Relaxed structures: Tl3AsSe3

Films of Tl3AsSe3 with (11-20) faces were cut to different thicknesses. Each has the bulk's composition, and bare surfaces. The in-plane lattice was held at the bulk's, and all atoms relaxed.

The (11-20) surface of Tl3AsSe3 (R3m), 4.9 Å film, relaxed in PBEsol (GPAW):
7
Lattice="7.072 0 0 -2.3573 5.6192 0 0 0 16.7458" pbc="T T F"
Tl 1.491 0.173 5.855
Se 0.683 3.118 6.522
As -0.589 2.304 8.373
Tl 1.59 5.31 8.373
Se 4.708 5.472 8.373
Se 0.683 3.118 10.224
Tl 1.491 0.173 10.891

The (11-20) surface of Tl3AsSe3 (R3m), 9.7 Å film, relaxed in PBEsol (GPAW):
14
Lattice="7.072 0 0 -2.3573 5.6192 0 0 0 21.6206" pbc="T T F"
Tl 4.847 3.96 6.531
Se 1.858 3.829 6.624
As 0.307 2.905 8.172
Tl 3.995 0.684 8.303
Se 0.918 0.564 8.408
Tl 4.134 3.849 10.248
Se 1.072 3.876 10.231
Tl 1.776 1.039 11.373
Se 5.787 1.067 11.39
Se 3.275 3.374 13.212
Tl -0.719 3.493 13.318
As 5.022 0.095 13.449
Se 6.573 1.019 14.997
Tl 2.489 1.151 15.09

The (11-20) surface of Tl3AsSe3 (R3m), 14.6 Å film, relaxed in PBEsol (GPAW):
21
Lattice="7.072 0 0 -2.3573 5.6192 0 0 0 26.4955" pbc="T T F"
Tl 4.936 3.98 6.485
Se 1.957 3.842 6.629
As 0.374 2.904 8.136
Tl 4.092 0.693 8.312
Se 0.995 0.567 8.357
Se 1.076 3.879 10.222
Tl 4.187 3.872 10.231
Tl 1.956 1.061 11.307
Se 5.956 1.043 11.395
As 4.78 0.04 13.248
Se 3.268 3.388 13.248
Tl -0.638 3.462 13.248
Se 5.956 1.043 15.1
Tl 1.956 1.061 15.188
Se 1.076 3.879 16.273
Tl 4.187 3.872 16.264
Se 0.995 0.567 18.138
Tl 4.092 0.693 18.184
As 0.374 2.904 18.36
Se 1.957 3.842 19.866
Tl 4.936 3.98 20.011
